Relaxed structures: Zn4S3Se

Films of Zn4S3Se with (11-20) faces were cut to different thicknesses. Each has the bulk's composition, and bare surfaces. The in-plane lattice was held at the bulk's, and all atoms relaxed.

The (11-20) surface of Zn4S3Se (P3m1), 3.8 Å film, relaxed in PBEsol (VASP):
16
Lattice="12.5675 0 0 0 6.6426 0 0 0 14.9158" pbc="T T F"
Se 10.317 3.339 6.174
S 7.168 1.188 6.426
S 4.035 3.319 6.37
S 0.942 5.462 6.423
Zn 6.146 3.073 7.113
Zn 12.495 3.563 7.094
Zn 9.273 1.464 7.191
Zn 3.036 5.163 7.194
Zn 3.036 1.841 7.721
Zn 9.273 4.786 7.725
Zn 12.495 0.242 7.822
Zn 6.146 6.394 7.803
S 0.942 2.14 8.493
S 7.168 4.509 8.49
S 4.035 6.64 8.546
Se 10.317 0.018 8.742

The (11-20) surface of Zn4S3Se (P3m1), 5.7 Å film, relaxed in PBEsol (VASP):
24
Lattice="12.5675 0 0 0 6.6426 0 0 0 16.8317" pbc="T T F"
Se 10.206 3.505 6.223
S 7.073 1.029 6.422
S 3.932 3.194 6.398
S 0.908 5.607 6.427
Zn 9.232 1.459 6.851
Zn 6.105 3.001 6.902
Zn 12.475 3.635 6.88
Zn 3.052 5.181 6.929
Zn 6.409 0.026 8.416
Se 10.326 0.001 8.416
S 0.88 2.221 8.416
Zn 3.24 2.243 8.416
Zn 9.467 4.335 8.416
S 7.108 4.418 8.416
Zn 0.239 6.604 8.416
S 4.035 6.642 8.416
Zn 6.105 3.001 9.929
Zn 3.052 5.181 9.903
Zn 9.232 1.459 9.981
Zn 12.475 3.635 9.952
S 7.073 1.029 10.41
S 3.932 3.194 10.434
S 0.908 5.607 10.404
Se 10.206 3.505 10.609

The (11-20) surface of Zn4S3Se (P3m1), 7.7 Å film, relaxed in PBEsol (VASP):
32
Lattice="12.5675 0 0 0 6.6426 0 0 0 18.7475" pbc="T T F"
Se 10.227 3.444 6.121
S 7.057 1.08 6.433
S 3.927 3.237 6.371
S 0.896 5.562 6.442
Zn 9.208 1.483 6.936
Zn 6.068 3.025 6.982
Zn 12.44 3.615 6.95
Zn 3.019 5.17 7.051
Zn 9.423 4.383 8.203
Zn 6.353 0.012 8.334
Zn 3.215 2.21 8.299
Zn 0.168 6.629 8.326
S 0.876 2.209 8.441
S 7.093 4.435 8.438
Se 10.282 0.008 8.472
S 4.005 6.638 8.489
S 7.093 1.114 10.31
S 4.005 3.317 10.258
Se 10.282 3.33 10.275
S 0.876 5.53 10.307
Zn 0.168 3.307 10.421
Zn 6.353 3.333 10.413
Zn 3.215 5.531 10.448
Zn 9.423 1.062 10.544
Zn 3.019 1.848 11.697
Zn 12.44 0.294 11.797
Zn 9.208 4.805 11.811
Zn 6.068 6.346 11.766
S 0.896 2.241 12.306
S 7.057 4.401 12.314
S 3.927 6.559 12.376
Se 10.227 0.123 12.627

The (11-20) surface of Zn4S3Se (P3m1), 9.6 Å film, relaxed in PBEsol (VASP):
40
Lattice="12.5675 0 0 0 6.6426 0 0 0 20.6634" pbc="T T F"
Se 10.205 3.473 6.139
S 7.029 1.068 6.435
S 3.902 3.218 6.411
S 0.878 5.57 6.453
Zn 9.187 1.487 6.863
Zn 12.427 3.618 6.943
Zn 6.052 3.017 6.977
Zn 3.003 5.167 7.029
Zn 9.409 4.377 8.253
S 4 0.007 8.444
Zn 6.344 0.021 8.367
Se 10.285 0 8.361
S 0.867 2.202 8.429
Zn 3.206 2.221 8.372
S 7.079 4.441 8.426
Zn 0.17 6.618 8.368
S 7.064 1.097 10.332
Zn 9.395 1.091 10.332
Zn 0.131 3.322 10.332
S 3.979 3.297 10.332
Zn 6.322 3.319 10.332
Se 10.252 3.363 10.332
S 0.888 5.54 10.332
Zn 3.233 5.524 10.332
S 4 0.007 12.219
S 0.867 2.202 12.234
S 7.079 4.441 12.237
Zn 6.344 0.021 12.296
Se 10.285 0 12.303
Zn 3.206 2.221 12.291
Zn 0.17 6.618 12.295
Zn 9.409 4.377 12.41
Zn 3.003 5.167 13.634
Zn 6.052 3.017 13.686
Zn 12.427 3.618 13.72
Zn 9.187 1.487 13.8
S 7.029 1.068 14.228
S 0.878 5.57 14.21
S 3.902 3.218 14.252
Se 10.205 3.473 14.525
